Cs2Ni2PdSe4 (C2/m)

Cs2Ni2PdSe4 was derived from Cs2Ni3Se4 (Fmmm) by replacing 33.3% of the Ni by Pd in an ordered pattern.

We optimised the atoms and lattice with plane-wave PBE in VASP, keeping the symmetry. We then ran the hybrid HSE06 (VASP) and mBJ (VASP) on the result. For comparison we relaxed it with the machine-learned potential SevenNet-0.

Computing times, on virtual CPUs of a shared server
Method | k-points | One run
PBE (VASP) | 5×5×5 | 3.9 min on 2 CPUs
mBJ (VASP) | 5×5×5 | 38 min on 2 CPUs
HSE06 (VASP) | 3×3×3 | 11 min on 8 CPUs
SevenNet-0 | n/a | under 1 s on 1 CPU
One run is the wall time to compute the 9-atom cell from scratch, at fixed geometry with those k-points, plus any analysis of its bands, orbitals and charges, which differs between methods.

The properties listed below are for a state with no moment on Ni. In PBE, the conduction edge lies off the points of symmetry and was only roughly located, which at times puts the electron mass 10% or more off.

data_Cs2Ni2PdSe4
_symmetry_space_group_name_H-M 'C2/m'
_symmetry_Int_Tables_number 12
_cell_length_a 6.472
_cell_length_b 15.176
_cell_length_c 6.187
_cell_angle_alpha 90
_cell_angle_beta 119.38
_cell_angle_gamma 90
loop_
_atom_site_label
_atom_site_fract_x
_atom_site_fract_y
_atom_site_fract_z
Pd1 0 0.5 0.5
Ni1 0 0 0
Ni2 0 0 0.5
Se1 0.1517 0.1015 0.327
Cs1 0 0.3466 0

At 0 K, local-orbital PBE in the program CP2K finds almost no stiffness against one strain.

Property | Method and value
Band gap (eV) | PBE gives 0.66, HSE06 gives 1.84, mBJ gives 1.20
Formation energy (eV/atom) | PBE gives −0.698, SevenNet-0 gives −0.689
Volume per atom (Å³) | PBE gives 29.42, SevenNet-0 gives 28.51
Bulk modulus (GPa) | SevenNet-0 gives 17
Harmonic-mean electron mass (m_e) | PBE gives 0.955

In PBE the gap is indirect; the valence edge is mainly Ni d and Se p; the conduction edge is mainly Ni d and Se p.